Crystal record: Sn4AsS2Cl (Pm)

The starting structure is that of Ge2SSe (Pmc2_1), with Ge replaced by Sn and Se replaced by equal parts of As and Cl in one ordered arrangement.

Method
Structure relaxed by rev-vdW-DF2 in the program Quantum ESPRESSO. Relaxed separately: LDA (VASP).

Computing times, on virtual CPUs of a shared server
Method | k-points | One run
rev-vdW-DF2 (Quantum ESPRESSO) | 8×9×3 | 4.7 min on 16 CPUs
LDA (VASP) | 8×9×3 | not given
r2SCAN (GPAW) | 8×9×3 | not given
One run is the wall time to compute the 8-atom cell from scratch, at fixed geometry with those k-points, plus any analysis of its bands, orbitals and charges, which differs between methods.

The density of states is a broadened average over interpolated bands, and can be 20% or more from the value at the Fermi level itself. The formation energy's elemental references include the S8 molecule.

Structure
The crystal is monoclinic (Pm). Its primitive cell in JSON:
{"lattice_angstrom": [[4.578, 0.0, 0.0226], [0.0, 4.0857, 0.0], [0.0574, 0.0, 11.1658]], "species": ["S", "S", "Cl", "As", "Sn", "Sn", "Sn", "Sn"], "fractional": [[0.2317, 0.0, 0.8563], [0.7821, 0.0, 0.3408], [0.2374, 0.5, 0.1388], [0.7473, 0.5, 0.637], [0.1363, 0.0, 0.6227], [0.8222, 0.0, 0.1115], [0.4348, 0.5, 0.4202], [0.6082, 0.5, 0.8727]]}

Properties
Band gap (eV): rev-vdW-DF2 gives 0.10, LDA gives 0.00
Formation energy (eV/atom): rev-vdW-DF2 gives −0.485, LDA gives −0.471
Volume per atom (Å³): rev-vdW-DF2 gives 26.11, LDA gives 24.01
Density of states within 0.4 eV of E_F (states/eV per atom): LDA gives 0.12